HgGaS2 (I4/mcm)

HgGaS2 was modelled from InGaS2 (I4/mcm) by replacing In by Hg.

Method
Our DFT code relaxed the cell in r2SCAN, with our DFT code's soft PAW datasets, plane waves to 500 eV, Gaussian smearing of 0.1 eV. A copy was also relaxed with the hybrid HSE06 (our DFT code), PBEsol (our DFT code) and the machine-learned potential PET-OMAD-S.

Computing times, on virtual CPUs of a shared AMD EPYC server
Method | k-points | One run
r2SCAN (our DFT code) | 8×8×8 | 67 s on 1 CPU
PBEsol (our DFT code) | 8×8×8 | 46 s on 1 CPU
LAK (VASP) | 8×8×8 | not given
mBEEF (VASP) | 8×8×8 | not given
sX-LDA (VASP) | 6×6×6 | not given
HSE06 (our DFT code) | 7×7×7 | 52 s on 8 CPUs
PET-OMAD-S | n/a | under 1 s on 1 CPU
One run is the wall time to compute the 8-atom cell from scratch, at fixed geometry with those k-points, plus any analysis of its bands, orbitals and charges, which differs between methods. sX-LDA (VASP) takes its exact exchange from every second k-point along each axis.

A machine-learned potential finds that this structure, once disturbed, distorts and gains at least 32 meV per atom. The formation energy's elemental references include the S8 molecule. HSE06 tends to make a metal's bands too wide and its moments too large, so a GGA is often nearer to measurement. The density of states is a broadened average over interpolated bands, and can be 20% or more from the value at the Fermi level itself.

Properties
Property | r2SCAN | HSE06 | PBEsol | PET-OMAD-S
Formation energy (eV/atom) | −0.492 | −0.434 | −0.407 | −0.406
Volume per atom (Å³) | 22.66 | 22.91 | 21.67 | 21.38
Bulk modulus (GPa) | n/a | n/a | 42 | 42
Density of states at E_F (states/eV per atom) | 0.29 | 0.25 | 0.29 | n/a
Shear modulus (GPa) | n/a | n/a | 17 | 21
Debye temperature from elasticity (K) | n/a | n/a | 195 | 216
Highest phonon at Γ (cm⁻¹) | 352 | 353 | 339 | 347

It has no band gap in r2SCAN, and the states at the Fermi level are mainly S p and Hg s. It has none in sX-LDA or HSE06 either.

Stability
At 0 K, r2SCAN finds it unstable, with imaginary vibration at the zone centre (down to 189i cm⁻¹).

Structure
The crystal is tetragonal (I4/mcm). Its primitive cell in extended XYZ format, in Å:
8
Lattice="-3.8964 3.8964 2.9847 3.8964 -3.8964 2.9847 3.8964 3.8964 -2.9847" pbc="T T T"
S 5.125 1.229 0
S -1.229 2.668 2.985
S 2.668 1.229 2.985
S 1.229 2.668 0
Ga 3.896 0 1.492
Ga 0 3.896 1.492
Hg 0 0 2.985
Hg 0 0 0